Magnetic moments of LaCr4Cu3O12 (Immm)

The starting structure is that of SmMn4Cu3O12 (Im-3), with Mn replaced by Cr, and Sm replaced by La.

Method
VASP relaxed the atoms and the lattice in PBE+U, with PBE PAW potentials (O, Cr_pv, Cu, La), a 520 eV cutoff, Gaussian smearing of 0.05 eV, U = 3.7 eV on Cr d and 4×4×4 k-points along the computed cell's own vectors. r2SCAN was run once at that geometry, with no U, from the same starting spins. Its potential for Cr has the 3p shell in the core. The spins are collinear and spin–orbit coupling is left out, so no moment has an orbital part. An atom's moment is the part within a sphere round it, so the atoms' moments needn't add up to the cell's. In a test, such moments on V to Ni lay typically 0.2 to 0.4 μB from measured ordered moments. In a test, a search of spin orders like the one below ended with antiparallel spins for three in four known antiferromagnets, and with parallel ones for seven in eight ferromagnets.

Computing times, on virtual CPUs of a shared Intel Xeon server
Method | k-points | Work | Runs | Total CPU time
PBE+U (VASP) | 4×4×4 | 1 cell of 20 atoms, relaxed | 6 | 92 min
r2SCAN (VASP) | 4×4×4 | 1 cell of 20 atoms, fixed geometry | 1 | 40 min
A total includes any relaxation, mostly from another method's geometry, and further runs for band edges, spin states, other properties or references, whose cells and meshes can differ.

The relaxed crystal lies within 0.1 Å of the higher symmetry Im-3. In a test of crystals so near a higher symmetry, about one in twenty had stopped over 1 meV per atom short of its minimum. The PBE+U formation energy is against the pure elements, each relaxed by the same method but with no U on Cr. It includes the fitted corrections of Wang et al. (2021) that the Materials Project uses: −0.687 eV for each O and −1.999 eV for each Cr. In a test on known compounds, such values lay typically 0.05 eV per atom from measured enthalpies, and over 0.18 in one case of ten. It doesn't show whether the crystal is stable against other compounds.

Results
Net spin moment of the 20-atom cell: PBE+U gives 0.00 μB, r2SCAN gives 0.00 μB
Formation energy: PBE+U gives −2.036 eV/atom
Volume: PBE+U gives 10.32 Å³ per atom

In PBE+U the state given has antiparallel spins that cancel, and a gap at the computed k-points. Its spins started with sizes of 4 μB on Cr. The crystal was first relaxed from a start with parallel spins, and two other patterns of signs were then tried at that geometry. The lower lay 45 meV per atom of Cr below the first state, so it was relaxed in its turn and is the one given. The first had parallel spins, with a net moment of 12.00 μB for this cell. An order that wasn't tried may lie lower. The relaxation kept the symmetry of the atoms and their starting spins. Any distortions of under 0.02 Å were then averaged out. The crystal started in the space group Im-3 and ended in Immm. That change may belong to this one state at 0 K, and need not be seen in a sample.

Structure
The crystal is orthorhombic (Immm). Its 20-atom cell in JSON:
{"lattice_angstrom": [[-3.7249, 3.7267, 3.7172], [3.7249, -3.7267, 3.7172], [3.7249, 3.7267, -3.7172]], "species": ["O", "O", "O", "O", "O", "O", "O", "O", "O", "O", "O", "O", "Cr", "Cr", "Cr", "Cr", "Cu", "Cu", "Cu", "La"], "fractional": [[0.8295, 0.1408, 0.3113], [0.4793, 0.3101, 0.1693], [0.3106, 0.1701, 0.4807], [0.1705, 0.4817, 0.3113], [0.6894, 0.8299, 0.5193], [0.6894, 0.1701, 0.8596], [0.5207, 0.6899, 0.8307], [0.1705, 0.8592, 0.6887], [0.3106, 0.8299, 0.1404], [0.8295, 0.5183, 0.6887], [0.1408, 0.3101, 0.8307], [0.8592, 0.6899, 0.1693], [0.5, 0.5, 0.5], [0.5, 0.0, 0.0], [0.0, 0.0, 0.5], [0.0, 0.5, 0.0], [0.0, 0.5, 0.5], [0.5, 0.5, 0.0], [0.5, 0.0, 0.5], [0.0, 0.0, 0.0]]}

Spin moments in μB, in the same order of atoms:
PBE+U: 0.00 −0.01 0.00 0.00 0.00 0.00 −0.01 0.00 0.00 0.00 0.01 0.01 2.82 2.82 −2.82 −2.82 0.00 0.00 0.00 0.00
r2SCAN: 0.00 0.00 0.00 0.00 0.00 0.00 0.00 0.00 0.00 0.00 0.00 0.00 2.65 2.65 −2.65 −2.65 0.00 0.00 0.00 0.00